Crystal record: V4ZnSnC2 (P-6m2)

This crystal was derived from Ta4ZnGaC2 (P-6m2) by replacing Ga by Sn, then replacing Ta by V.

Method
Structure relaxed by r2SCAN in the program VASP. Also run on that structure: RPA@r2SCAN (VASP). Relaxed separately: the machine-learned potential PET-OMat-S.

Computing times, on virtual CPUs of a shared Intel Xeon server
Method | k-points | One run
r2SCAN (VASP) | 13×13×3 | not given
r2SCAN (GPAW) | 13×13×3 | 2.4 min on 6 CPUs
RPA@r2SCAN (VASP) | n/a | not given
PET-OMat-S | n/a | under 1 s on 1 CPU
One run is the wall time to compute the 8-atom cell from scratch, at fixed geometry with those k-points, plus any analysis of its bands, orbitals and charges, which differs between methods. The RPA's time for a cell covers about twenty starts of its program, on the primitive cell and several k-meshes, which count as one run.

The formation energy's elemental references include diamond-cubic C. The RPA's numerical error is about 5 meV per atom in a crystal with a clear gap and 15 in one without, or at times three times that, so it doesn't resolve smaller differences. The density of states is a broadened average over interpolated bands, and can be 20% or more from the value at the Fermi level itself.

Structure
Hexagonal, P-6m2 (No. 187), with a = 2.999 Å, c = 12.977 Å
C 2h (1/3, 2/3, 0.2436)
Zn 1e (2/3, 1/3, 0)
Sn 1b (0, 0, 1/2)
V 2i (2/3, 1/3, 0.3265), 2g (0, 0, 0.1642)

Properties
Formation energy (eV/atom): r2SCAN gives −0.402, RPA@r2SCAN gives −0.376, PET-OMat-S gives −0.367
Volume per atom (Å³): r2SCAN gives 12.64, PET-OMat-S gives 12.81
Bulk modulus (GPa): PET-OMat-S gives 144
Density of states at E_F (states/eV per atom): r2SCAN gives 0.67

It has no band gap in r2SCAN, and the states at the Fermi level are mainly V d.

Stability
At 0 K, PET-OMat-S finds no imaginary vibration in a supercell of 32 atoms.